Relaxed structures: MgHfSi2O7

A uniaxial stress strained MgHfSi2O7 along [010]. Positive strain is tensile. Indices refer to the conventional cell of the ordered crystal (C2). The atoms and the rest of the lattice relaxed, so that the only stress is the imposed one.

MgHfSi2O7 (C2), -3% uniaxial strain along [010], relaxed in PBE (VASP):
{"group": "C2", "cell": {"a": 6.599, "b": 8.238, "c": 4.809, "beta": 103.28}, "sites": [["Hf", "2a", 0, 0.6836, 0], ["Mg", "2a", 0, 0.3009, 0], ["O", "2b", 0, 0.0303, 0.5], ["O", "4c", 0.1066, 0.4926, 0.2794], ["O", "4c", 0.2166, 0.8378, 0.2239], ["O", "4c", 0.2474, 0.1588, 0.2082], ["Si", "4c", 0.2219, 0.0034, 0.4136]]}

MgHfSi2O7 (C2), -1.5% uniaxial strain along [010], relaxed in PBE (VASP):
{"group": "C2", "cell": {"a": 6.582, "b": 8.366, "c": 4.785, "beta": 103.52}, "sites": [["Hf", "2a", 0, 0.6828, 0], ["Mg", "2a", 0, 0.3027, 0], ["O", "2b", 0, 0.0297, 0.5], ["O", "4c", 0.1061, 0.4933, 0.2799], ["O", "4c", 0.2153, 0.8387, 0.2221], ["O", "4c", 0.2458, 0.1573, 0.2059], ["Si", "4c", 0.2211, 0.003, 0.4106]]}

MgHfSi2O7 (C2), +1.5% uniaxial strain along [010], relaxed in PBE (VASP):
{"group": "C2", "cell": {"a": 6.544, "b": 8.62, "c": 4.733, "beta": 103.88}, "sites": [["Hf", "2a", 0, 0.6819, 0], ["Mg", "2a", 0, 0.3061, 0], ["O", "2b", 0, 0.0266, 0.5], ["O", "4c", 0.1048, 0.4953, 0.2806], ["O", "4c", 0.2141, 0.8406, 0.2181], ["O", "4c", 0.2425, 0.1546, 0.2017], ["Si", "4c", 0.2201, 0.0022, 0.4047]]}

MgHfSi2O7 (C2), +3% uniaxial strain along [010], relaxed in PBE (VASP):
{"group": "C2", "cell": {"a": 6.523, "b": 8.748, "c": 4.706, "beta": 104.01}, "sites": [["Hf", "2a", 0, 0.6818, 0], ["Mg", "2a", 0, 0.3079, 0], ["O", "2b", 0, 0.0242, 0.5], ["O", "4c", 0.104, 0.4965, 0.2809], ["O", "4c", 0.2142, 0.8414, 0.2158], ["O", "4c", 0.241, 0.1534, 0.1999], ["Si", "4c", 0.2199, 0.0018, 0.4018]]}

MgHfSi2O7 (C2), +3% uniaxial strain along [010], other dimensions held, relaxed in PBE (VASP):
{"group": "C2", "cell": {"a": 6.564, "b": 8.748, "c": 4.759, "beta": 103.72}, "sites": [["Hf", "2a", 0, 0.6813, 0], ["Mg", "2a", 0, 0.3072, 0], ["O", "2b", 0, 0.027, 0.5], ["O", "4c", 0.1058, 0.4964, 0.2819], ["O", "4c", 0.2113, 0.8414, 0.2179], ["O", "4c", 0.2422, 0.1525, 0.1997], ["Si", "4c", 0.2193, 0.002, 0.4035]]}
